Relaxed structures from a DFT study of La on W's site in WO3 (P21/c)

They can include metastable forms and reference structures, such as a clean host or a free molecule. Learned potentials proposed many of the starting structures, and made any amorphous part.

A periodic cell (LaO48W15, charge -3), relaxed in HSE06:
64
Lattice="0 -10.3897 0 10.5708 0 0.0118 5.0934 -5.1948 7.7434" pbc="T T T"
O 3.86 -6.867 0.019
O 9.377 -6.867 0.025
O 2.5 -10.915 1.45
O 9.938 -10.287 1.493
La 1.228 -9.044 1.596
O 7.714 -5.306 1.6
O 5.044 -4.932 1.605
W 6.518 -9.238 1.692
O 10.288 -4.929 1.742
W 1.273 -4.043 1.692
W 6.525 -3.874 1.716
O 4.973 -10.142 1.778
O 2.405 -5.473 1.772
O 7.564 -10.657 1.858
O 8.075 -8.012 2.127
O 5.586 -7.495 2.071
O 10.823 -2.403 2.141
W 3.818 -11.804 2.22
W 9.3 -11.774 2.233
O 2.857 -2.967 2.245
O 8.085 -2.777 2.196
O 5.478 -2.339 2.162
W 4.043 -6.544 2.266
W 9.079 -6.518 2.277
O 3.083 -7.981 2.5
O 10.663 -7.253 2.493
O 6.487 -9.317 3.841
O 6.493 -4.232 3.766
O 3.706 -11.317 3.905
O 9.355 -11.341 3.933
O 4.098 -6.046 3.948
O 11.774 -4.19 3.86
O 11.764 -9.626 4.036
O 8.844 -6.102 3.961
O 4.881 -13.122 5.294
O 7.751 -12.824 5.252
W 6.452 -14.068 5.532
O 10.237 -7.949 5.501
O 12.961 -7.663 5.485
O 12.91 -12.862 5.64
W 6.467 -9.048 5.562
W 11.734 -8.976 5.634
O 4.985 -7.972 5.605
W 11.759 -3.862 5.576
O 10.272 -13.177 5.65
O 7.637 -7.68 5.655
O 5.306 -10.565 5.98
O 7.89 -10.307 5.966
O 10.576 -5.375 5.959
O 13.187 -5.102 6.002
W 9.143 -11.648 6.073
W 14.4 -11.63 6.075
W 9.082 -6.401 6.076
W 14.464 -6.422 6.075
O 5.3 -5.313 6.147
O 7.888 -5.06 6.13
O 10.551 -10.545 6.216
O 13.202 -10.287 6.177
O 6.43 -13.516 7.253
O 11.705 -14.134 7.698
O 6.457 -8.897 7.713
O 11.71 -8.675 7.713
O 9.205 -6.88 7.741
O 14.29 -6.917 7.728

A periodic cell (LaO48W15, charge +2, net moment 1 μB), relaxed in HSE06:
64
Lattice="0 -10.3897 0 10.5708 0 0.0118 5.0934 -5.1948 7.7434" pbc="T T T"
O 9.18 -1.443 0.014
O 9.227 -6.968 0.134
O 6.529 -3.248 0.059
W 3.866 -1.647 1.523
O 2.638 -10.79 1.561
O 5.169 -10.472 1.55
O 10.575 -10.178 1.568
O 7.801 -5.082 1.555
O 5.208 -4.917 1.619
W 6.383 -9.195 1.659
O 10.375 -5.17 1.686
W 1.131 -3.972 1.67
La 1.745 -8.596 1.772
O 7.866 -10.282 1.856
O 2.382 -5.868 1.875
O 10.737 -2.482 1.925
O 4.76 -7.908 1.956
O 2.856 -3.079 2.03
W 9.425 -11.362 2.086
W 8.993 -6.574 2.111
W 4.139 -6.196 2.144
W 6.791 -3.673 2.127
O 7.541 -7.636 2.196
O 8.107 -2.511 2.218
O 5.394 -2.408 2.339
O 10.274 -7.699 2.472
O 9.525 -11.262 3.824
O 6.231 -9.332 3.801
O 6.67 -4.181 3.846
O 11.763 -4.178 3.788
O 3.042 -9.798 3.872
O 4.147 -6.144 3.897
O 8.93 -5.956 3.87
O 3.597 -10.967 4.02
O 12.304 -9.796 4.108
O 4.881 -12.989 5.272
O 7.733 -12.773 5.347
O 10.366 -7.85 5.394
W 6.428 -9.283 5.539
O 7.615 -7.618 5.482
O 13.021 -7.632 5.546
W 11.749 -4.041 5.532
O 10.376 -13.064 5.615
W 6.216 -14.071 5.723
O 12.886 -12.767 5.652
O 7.986 -10.172 5.715
W 8.873 -6.382 5.672
O 5.1 -7.87 5.793
W 9.12 -11.778 5.903
O 10.553 -5.327 5.936
O 13.255 -4.984 5.896
O 5.267 -10.593 5.997
W 14.422 -6.569 6.02
O 5.28 -5.183 6.044
O 10.613 -10.397 6.129
W 11.595 -8.911 6.118
O 7.907 -5.004 6.148
W 14.17 -11.657 6.19
O 13.245 -10.169 6.42
O 6.402 -13.475 7.371
O 9.143 -7.094 7.54
O 8.967 -11.867 7.632
O 11.678 -14.049 7.713
O 6.528 -9.069 7.695

A periodic cell (LaO48W15, charge +3), relaxed in DD-RSH-CAM:
64
Lattice="0 -10.3897 0 10.5708 0 0.0118 5.0934 -5.1948 7.7434" pbc="T T T"
O 6.757 -8.857 0.015
O 4.195 -1.707 0.048
O 9.193 -1.688 0.037
O 3.876 -6.755 0.088
O 9.538 -6.844 0.051
O 0.279 -7.132 0.42
O 2.93 -10.547 1.489
La 11.599 -9.444 1.579
O 7.661 -5.395 1.594
O 5.006 -5.026 1.63
W 6.382 -3.955 1.571
O 9.365 -10.147 1.707
W 6.519 -8.979 1.717
W 1.25 -3.946 1.693
O 8.003 -10.498 1.8
O 5.416 -10.338 1.788
O 10.741 -7.233 1.8
O 10.264 -4.818 1.794
O 2.395 -5.326 1.88
O 5.418 -7.596 2.029
O 10.878 -2.187 2.02
O 8.07 -2.985 2.13
O 2.827 -2.749 2.134
W 3.972 -1.411 2.105
O 2.747 -7.924 2.205
O 8.12 -7.892 2.212
W 3.8 -6.573 2.239
W 9.012 -6.343 2.243
O 5.565 -2.447 2.151
W 9.175 -1.646 2.279
O 6.492 -4.361 3.743
O 6.549 -9.26 3.834
O 3.915 -11.449 3.895
O 11.696 -9.577 3.898
O 3.99 -6.265 3.931
O 9.103 -6.096 3.93
O 11.742 -4.039 3.865
O 9.174 -11.732 3.961
W 6.475 -3.964 5.402
W 6.582 -9.019 5.54
W 11.731 -9.033 5.542
O 10.395 -7.855 5.502
O 13.089 -7.869 5.547
O 5.135 -13.163 5.608
O 7.849 -7.784 5.633
W 11.821 -3.838 5.581
O 7.738 -13.138 5.692
O 13.112 -13.004 5.657
O 5.157 -7.874 5.684
O 10.395 -13.117 5.785
W 3.899 -11.585 5.764
O 5.247 -10.481 5.943
O 7.799 -10.463 5.91
O 13.123 -5.258 5.95
O 10.524 -5.284 6.039
W 9.136 -11.689 6.136
O 10.456 -10.499 6.075
O 13.143 -10.466 6.059
W 14.439 -6.497 6.116
W 9.178 -6.423 6.132
O 7.792 -5.24 6.18
O 5.255 -5.25 6.254
O 11.652 -8.82 7.634
O 6.491 -8.924 7.739

A periodic cell (LaO48W15, charge +2, net moment 1 μB), relaxed in DD-RSH-CAM:
64
Lattice="0 -10.3897 0 10.5708 0 0.0118 5.0934 -5.1948 7.7434" pbc="T T T"
O 9.086 -1.766 0.012
O 3.927 -6.75 0.095
O 5.005 -5.034 1.548
W 6.438 -4.011 1.521
O 2.89 -10.546 1.553
La 11.625 -9.299 1.629
O 7.705 -5.312 1.561
O 7.989 -10.481 1.741
O 9.371 -10.176 1.674
W 6.503 -8.936 1.708
W 1.276 -3.907 1.685
O 5.414 -10.324 1.838
O 2.387 -5.328 1.826
O 10.3 -4.815 1.821
O 8.062 -7.886 2.1
O 5.405 -7.569 2.087
O 2.783 -2.751 2.114
O 5.512 -2.501 2.113
O 10.788 -2.197 2.083
W 3.98 -11.774 2.201
O 10.683 -7.315 2.205
W 9.177 -6.431 2.227
O 8.013 -2.927 2.233
O 2.802 -7.885 2.312
W 3.817 -6.506 2.268
W 9.126 -1.605 2.357
O 6.381 -4.457 3.745
O 6.592 -9.244 3.844
O 3.904 -11.465 3.905
O 11.61 -9.669 3.947
O 9.002 -6.122 3.918
O 11.77 -4.026 3.875
O 3.981 -6.132 3.95
O 9.077 -11.675 4.058
O 12.995 -7.754 5.397
W 6.237 -4.155 5.412
O 5.062 -13.222 5.498
W 6.495 -9.003 5.545
W 11.695 -9.031 5.544
O 10.324 -7.901 5.489
O 5.047 -7.917 5.633
W 11.769 -3.786 5.581
O 10.273 -13.112 5.719
O 13.012 -12.904 5.668
O 7.731 -7.711 5.687
O 5.35 -10.543 5.925
O 10.534 -5.286 5.947
O 7.551 -13.018 6.028
W 14.44 -11.567 6.043
O 7.928 -10.352 5.963
O 13.227 -10.279 6.017
O 13.124 -5.175 6.018
O 7.809 -5.093 6.05
W 14.252 -6.575 6.095
W 9.134 -6.393 6.052
W 9.235 -11.558 6.18
O 10.634 -10.507 6.243
O 5.217 -5.387 6.228
O 6.984 -13.328 7.132
O 11.709 -8.719 7.603
O 11.715 -14.017 7.73
O 14.484 -11.924 7.728
O 6.433 -8.877 7.724
O 9.236 -6.792 7.71

A periodic cell (LaO48W15, charge +1), relaxed in DD-RSH-CAM:
64
Lattice="0 -10.3897 0 10.5708 0 0.0118 5.0934 -5.1948 7.7434" pbc="T T T"
O 9.299 -6.855 0.067
O 2.542 -10.734 1.382
O 10.525 -10.183 1.636
O 7.806 -5.098 1.579
O 5.216 -4.935 1.646
W 6.417 -9.186 1.664
W 1.11 -3.989 1.688
O 5.122 -10.388 1.769
O 10.349 -5.141 1.809
W 3.778 -1.49 1.785
O 7.836 -10.311 1.858
La 1.736 -8.619 1.899
O 4.772 -7.863 1.917
O 2.388 -5.79 1.87
O 10.719 -2.489 1.899
O 2.809 -2.983 2.026
W 9.413 -11.4 2.083
O 7.527 -7.646 2.079
W 4.131 -6.194 2.131
W 6.78 -3.672 2.087
O 8.091 -2.516 2.111
W 8.953 -6.536 2.222
O 5.391 -2.437 2.223
O 10.249 -7.677 2.368
O 9.461 -11.349 3.81
O 3.41 -11.165 3.786
O 3.04 -9.81 3.83
O 6.334 -9.199 3.803
O 6.679 -4.107 3.807
O 11.801 -4.108 3.784
O 4.113 -6.186 3.874
O 8.849 -6.132 3.928
O 12.254 -9.682 4.084
O 4.947 -12.978 5.309
O 7.768 -12.825 5.395
O 10.401 -7.843 5.437
W 6.443 -9.259 5.528
W 11.766 -4.029 5.523
O 13.062 -7.649 5.584
W 6.25 -14.094 5.741
O 10.398 -13.053 5.655
O 12.922 -12.841 5.697
O 7.934 -10.241 5.703
O 7.688 -7.69 5.686
O 5.145 -7.835 5.807
O 10.532 -5.308 5.822
W 9.125 -11.793 5.918
O 5.222 -10.532 5.853
W 8.928 -6.445 5.923
O 13.224 -5.029 5.863
O 10.566 -10.409 6.045
W 11.621 -8.981 6.04
W 14.433 -6.579 6.01
O 5.269 -5.184 5.953
W 14.197 -11.66 6.143
O 7.907 -5.058 6.127
O 13.226 -10.213 6.331
O 6.433 -13.612 7.395
O 8.968 -11.826 7.634
O 11.617 -14.18 7.699
O 6.476 -9.155 7.722
O 11.664 -8.584 7.742
O 9.232 -6.892 7.693
O 14.31 -6.59 7.737

A periodic cell (LaO48W15, net moment 1 μB), relaxed in DD-RSH-CAM:
64
Lattice="0 -10.3897 0 10.5708 0 0.0118 5.0934 -5.1948 7.7434" pbc="T T T"
O 6.545 -9.04 0.014
O 3.928 -1.371 0.017
O 3.803 -6.716 0.059
O 6.6 -3.614 0.142
O 9.186 -1.511 0.054
O 3.005 -0.745 0.625
O 7.781 -5.535 1.624
O 9.992 -10.225 1.706
W 6.389 -9.078 1.737
O 10.333 -5.018 1.737
W 11.662 -3.844 1.721
W 9.305 -6.787 1.83
O 5.138 -5.036 1.76
O 4.902 -10.207 1.869
O 2.42 -5.268 1.922
O 7.458 -10.705 2.014
La 1.502 -9.486 1.96
O 8.141 -8.129 1.983
O 5.52 -7.583 2.038
W 6.758 -4.137 1.959
O 8.144 -2.893 2.132
O 2.823 -2.712 2.099
O 10.748 -2.351 2.075
O 3.079 -7.924 2.248
W 4.101 -11.889 2.309
W 9.021 -11.59 2.251
O 10.778 -7.541 2.278
W 3.832 -6.339 2.251
O 5.528 -2.428 2.383
O 9.051 -6.266 3.734
O 6.608 -4.258 3.793
O 3.654 -11.344 3.93
O 6.493 -9.191 3.877
O 11.778 -3.992 3.87
O 9.243 -11.447 3.968
O 3.959 -6.163 3.971
O 11.757 -9.477 4.304
O 4.903 -13.106 5.387
O 7.62 -12.752 5.478
W 9.081 -6.277 5.483
W 6.598 -9.037 5.601
W 11.875 -3.868 5.596
W 6.405 -14.031 5.717
O 12.888 -12.784 5.742
O 4.957 -7.977 5.742
O 7.618 -7.563 5.682
O 12.869 -7.581 5.741
O 10.256 -13.165 5.799
O 10.143 -7.881 5.8
O 10.558 -5.35 5.827
O 5.282 -10.54 5.898
O 7.891 -10.219 5.933
W 11.656 -8.866 5.944
O 7.942 -5.007 5.87
O 13.184 -5.035 5.935
W 14.382 -11.514 5.974
O 5.279 -5.327 6.041
W 9.218 -11.713 6.118
W 14.527 -6.501 6.106
O 13.24 -10.232 6.238
O 10.509 -10.522 6.256
O 6.433 -13.923 7.452
O 14.557 -12.071 7.729
O 6.412 -8.887 7.732

A periodic cell (LaO48W15, charge -1), relaxed in DD-RSH-CAM:
64
Lattice="0 -10.3897 0 10.5708 0 0.0118 5.0934 -5.1948 7.7434" pbc="T T T"
O 9.4 -6.775 0.015
O 9.173 -1.528 0.042
O 3.889 -1.439 0.016
O 3.804 -6.736 0.051
O 6.671 -3.652 0.124
O 2.917 -0.718 0.744
O 10.033 -10.254 1.681
W 6.381 -9.076 1.728
O 7.785 -5.499 1.711
W 11.686 -3.852 1.729
O 4.967 -10.188 1.835
La 1.558 -9.502 1.843
O 5.137 -5.021 1.75
O 10.337 -5.02 1.808
O 2.409 -5.339 1.905
W 6.733 -4.097 1.917
O 7.501 -10.671 2.009
O 8.158 -8.099 2.013
O 5.544 -7.547 2.032
W 9.308 -6.747 2.022
O 2.829 -2.84 2.131
O 10.762 -2.368 2.075
O 10.807 -7.552 2.171
O 8.144 -2.866 2.16
O 5.523 -2.416 2.247
W 4.039 -1.529 2.2
W 9.037 -11.588 2.253
O 3.11 -7.943 2.329
W 3.848 -6.362 2.258
O 3.65 -11.347 3.815
O 6.562 -4.216 3.806
O 6.487 -9.195 3.864
O 9.123 -6.366 3.864
O 11.764 -4.025 3.89
O 9.271 -11.424 3.969
O 3.981 -6.124 3.971
O 11.686 -9.433 4.234
O 4.869 -13.082 5.38
O 7.617 -12.735 5.444
W 6.576 -9.051 5.588
W 11.874 -3.858 5.608
W 6.387 -14.008 5.66
O 12.886 -12.77 5.706
O 4.947 -7.973 5.728
O 7.58 -7.582 5.678
O 12.874 -7.579 5.692
W 9.082 -6.293 5.704
O 10.249 -13.163 5.785
O 5.272 -10.542 5.882
O 7.891 -10.226 5.927
W 11.683 -8.89 5.883
O 10.16 -7.909 5.887
O 10.56 -5.335 5.882
O 7.928 -5.001 5.876
O 13.186 -5.03 5.946
W 14.377 -11.532 6.041
W 9.211 -11.704 6.111
W 14.524 -6.491 6.097
O 5.27 -5.313 6.052
O 10.518 -10.531 6.247
O 13.218 -10.222 6.161
O 6.433 -13.888 7.405
O 11.675 -14.192 7.745
O 6.388 -8.924 7.734

A periodic cell (LaO48W15, charge -2, net moment 1 μB), relaxed in DD-RSH-CAM:
64
Lattice="0 -10.3897 0 10.5708 0 0.0118 5.0934 -5.1948 7.7434" pbc="T T T"
O 9.313 -6.737 0.063
O 2.569 -10.816 1.542
La 1.218 -9.002 1.466
O 9.991 -10.314 1.554
O 5.072 -4.944 1.599
W 6.522 -3.849 1.623
W 6.524 -9.243 1.71
O 7.719 -5.249 1.655
W 1.268 -4.051 1.706
O 2.435 -5.427 1.829
O 10.314 -4.96 1.826
O 7.607 -10.611 1.929
O 5.018 -10.18 1.861
O 5.553 -7.524 2.043
O 8.025 -7.955 2.102
O 8.033 -2.744 2.146
O 5.46 -2.369 2.114
O 10.785 -2.433 2.103
W 3.828 -11.805 2.241
W 9.296 -11.783 2.231
O 2.823 -2.912 2.184
W 4.06 -6.53 2.259
W 9.052 -6.503 2.303
O 3.031 -7.912 2.388
O 10.582 -7.319 2.475
O 6.444 -4.214 3.77
O 9.355 -11.424 3.933
O 6.49 -9.251 3.872
O 4.126 -6.11 3.946
O 11.79 -4.119 3.89
O 3.752 -11.458 3.95
O 11.733 -9.541 3.959
O 8.809 -6.132 3.991
O 7.864 -12.975 5.29
O 4.981 -13.14 5.431
O 10.277 -7.892 5.514
O 13.003 -7.716 5.465
W 6.602 -3.817 5.47
W 6.483 -9.068 5.584
W 11.757 -8.978 5.562
W 11.8 -3.872 5.6
O 10.366 -13.118 5.716
O 12.998 -12.93 5.718
O 5.026 -7.953 5.666
O 7.679 -7.732 5.739
O 7.835 -10.398 5.903
O 10.494 -5.316 5.93
O 5.249 -10.532 5.965
O 13.137 -5.181 5.952
W 9.185 -11.646 6.058
W 14.381 -11.606 6.112
O 13.146 -10.317 6.095
W 9.118 -6.449 6.075
W 14.488 -6.44 6.074
O 5.271 -5.298 6.144
O 10.513 -10.478 6.15
O 7.812 -5.093 6.175
O 6.168 -13.352 7.112
O 11.705 -14.219 7.721
O 8.967 -12.003 7.739
O 6.439 -8.98 7.731
O 11.71 -8.693 7.656
O 14.276 -6.866 7.72
O 9.216 -6.814 7.743

A periodic cell (LaO48W15, charge -3), relaxed in DD-RSH-CAM:
64
Lattice="0 -10.3897 0 10.5708 0 0.0118 5.0934 -5.1948 7.7434" pbc="T T T"
O 3.854 -6.814 0.01
O 9.4 -6.817 0.013
O 2.545 -10.866 1.473
O 9.943 -10.301 1.534
La 1.214 -9.039 1.592
O 7.741 -5.273 1.633
O 5.07 -4.952 1.634
W 6.518 -9.242 1.7
W 1.272 -4.045 1.699
W 6.524 -3.871 1.718
O 5.002 -10.164 1.828
O 2.425 -5.443 1.826
O 10.312 -4.942 1.792
O 7.58 -10.625 1.929
O 5.562 -7.518 2.034
O 8.053 -7.979 2.076
O 5.454 -2.361 2.125
O 10.797 -2.417 2.099
W 3.819 -11.801 2.214
W 9.294 -11.779 2.232
O 2.83 -2.929 2.198
O 8.055 -2.744 2.153
W 4.048 -6.541 2.259
W 9.063 -6.512 2.275
O 3.067 -7.948 2.444
O 10.624 -7.267 2.466
O 6.494 -4.191 3.764
O 3.693 -11.368 3.897
O 9.366 -11.401 3.928
O 6.482 -9.248 3.855
O 4.114 -6.106 3.941
O 11.769 -4.12 3.873
O 11.747 -9.58 4.043
O 8.826 -6.161 3.958
O 4.934 -13.079 5.314
O 7.8 -12.877 5.271
W 6.463 -14.071 5.53
O 10.289 -7.907 5.533
O 13.005 -7.721 5.515
W 6.473 -9.05 5.569
W 11.737 -8.981 5.642
W 11.763 -3.864 5.585
O 10.325 -13.134 5.707
O 12.963 -12.923 5.697
O 5.035 -7.932 5.66
O 7.686 -7.736 5.708
O 5.259 -10.524 5.94
O 7.844 -10.36 5.922
O 10.524 -5.331 5.914
O 13.139 -5.162 5.948
W 9.138 -11.65 6.069
W 14.4 -11.631 6.072
O 13.159 -10.342 6.141
W 9.077 -6.4 6.07
W 14.462 -6.422 6.071
O 5.247 -5.27 6.118
O 7.841 -5.111 6.089
O 10.499 -10.504 6.179
O 6.462 -13.561 7.245
O 11.706 -14.211 7.712
O 6.453 -8.961 7.727
O 11.708 -8.726 7.72
O 14.283 -6.861 7.72
O 9.217 -6.821 7.73

A periodic cell (LaO48W15, charge +2, net moment 1 μB), relaxed in DD-RSH-CAM:
64
Lattice="0 -10.3897 0 10.5708 0 0.0118 5.0934 -5.1948 7.7434" pbc="T T T"
O 9.265 -6.865 0.125
O 6.513 -3.284 0.073
O 2.687 -10.7 1.524
W 3.857 -1.594 1.544
O 10.594 -10.215 1.625
O 7.828 -5.033 1.594
O 5.212 -10.478 1.654
W 6.391 -9.182 1.661
O 5.241 -4.943 1.673
W 1.11 -3.952 1.672
La 1.715 -8.568 1.79
O 10.403 -5.184 1.764
O 7.896 -10.228 1.878
O 4.767 -7.918 1.93
O 2.433 -5.859 1.879
O 10.677 -2.508 1.89
O 2.804 -3.004 1.979
W 9.403 -11.355 2.092
O 7.52 -7.592 2.108
W 8.977 -6.555 2.107
W 6.782 -3.658 2.148
W 4.168 -6.218 2.154
O 8.046 -2.455 2.173
O 5.356 -2.446 2.316
O 10.214 -7.721 2.429
O 9.493 -11.311 3.817
O 3.004 -9.902 3.845
O 6.274 -9.252 3.809
O 11.787 -4.113 3.782
O 4.149 -6.212 3.896
O 8.893 -6.026 3.877
O 6.688 -4.128 3.859
O 3.512 -11.106 3.974
O 12.31 -9.857 4.045
O 4.934 -12.947 5.309
O 7.782 -12.818 5.405
O 10.42 -7.803 5.425
W 6.435 -9.272 5.535
W 11.753 -4.034 5.518
O 10.434 -13.015 5.639
O 7.674 -7.67 5.554
O 13.065 -7.702 5.577
W 6.22 -14.076 5.734
O 12.948 -12.84 5.718
O 7.935 -10.229 5.707
W 8.878 -6.388 5.687
O 5.146 -7.821 5.825
O 13.2 -5.055 5.848
W 9.137 -11.786 5.915
O 5.215 -10.528 5.933
O 10.508 -5.273 5.869
W 14.428 -6.584 6.022
O 5.232 -5.148 5.993
O 10.578 -10.35 6.081
W 11.595 -8.905 6.145
O 7.868 -5.053 6.121
W 14.177 -11.648 6.172
O 13.19 -10.207 6.355
O 6.427 -13.544 7.382
O 9.011 -11.834 7.631
O 9.187 -7.007 7.569
O 11.654 -14.126 7.713
O 6.49 -9.122 7.707
O 14.279 -6.588 7.744
